Relaxed structures: Co3Pt2Al

The amount of Zn in Co3Pt2Al was varied, by putting it in place of one Pt atom (site 1 of 3) in cells of 24 and 12 atoms. In each cell the atoms and the lattice relaxed.

Co3Pt2Al (P2/m), spin-polarized, relaxed in LAK (VASP) (doubtful):
{"group": "P2/m", "cell": {"a": 5.846, "b": 3.967, "c": 7.435, "beta": 107.07}, "sites": [["Al", "2n", 0.3199, 0.5, 0.3269], ["Co", "2m", 0.0102, 0, 0.7478], ["Co", "2m", 0.3267, 0, 0.0774], ["Co", "2m", 0.3395, 0, 0.5694], ["Pt", "1b", 0, 0.5, 0], ["Pt", "1f", 0, 0.5, 0.5], ["Pt", "2n", 0.3496, 0.5, 0.8246]]}

Zn substituting for Pt (site 1 of 3) in Co3Pt2Al (P2/m), 12.5% Zn, spin-polarized, relaxed in PBE (VASP):
{"group": "C2/m", "cell": {"a": 11.635, "b": 7.479, "c": 8.016, "beta": 117.2}, "sites": [["Al", "4i", 0, 0.5, 0.6755], ["Al", "4i", 0.0027, 0, 0.331], ["Co", "8j", 0.1158, 0.2504, 0.5737], ["Co", "8j", 0.1218, 0.2469, 0.247], ["Co", "8j", 0.1221, 0.2476, 0.9198], ["Pt", "2b", 0, 0.5, 0], ["Pt", "4i", 0.242, 0, 0.8278], ["Pt", "4i", 0.2448, 0.5, 0.8297], ["Pt", "4i", 0.2481, 0.5, 0.4982], ["Zn", "2a", 0, 0, 0]]}

Zn substituting for Pt (site 1 of 3) in Co3Pt2Al (P2/m), 25% Zn, spin-polarized, relaxed in PBE (VASP):
12
Lattice="0 -3.7329 0 -5.7849 0 -0.0929 2.2031 0 -7.0976" pbc="T T T"
Co -1.905 0 -6.555
Pt -0.129 -1.866 -5.931
Co -4.067 0 -5.44
Al -2.401 -1.866 -4.814
Co -0.712 0 -4.12
Pt 1.102 -1.866 -3.549
Co -2.87 0 -3.071
Al -1.181 -1.866 -2.376
Co 0.485 0 -1.751
Pt -3.453 -1.866 -1.26
Co -1.677 0 -0.635
Zn 0 -1.866 0

Zn substituting for Pt (site 1 of 3) in Co3Pt2Al (P2/m), 25% Zn, spin-polarized, relaxed in LAK (VASP) (doubtful):
12
Lattice="0 -3.9524 0 -5.7441 0 -0.0817 2.2014 0 -7.104" pbc="T T T"
Co -1.879 0 -6.57
Pt -0.14 -1.976 -5.919
Co -4.062 0 -5.439
Al -2.382 -1.976 -4.81
Co -0.686 0 -4.119
Pt 1.101 -1.976 -3.552
Co -2.857 0 -3.066
Al -1.161 -1.976 -2.376
Co 0.519 0 -1.747
Pt -3.403 -1.976 -1.266
Co -1.663 0 -0.616
Zn 0 -1.976 0
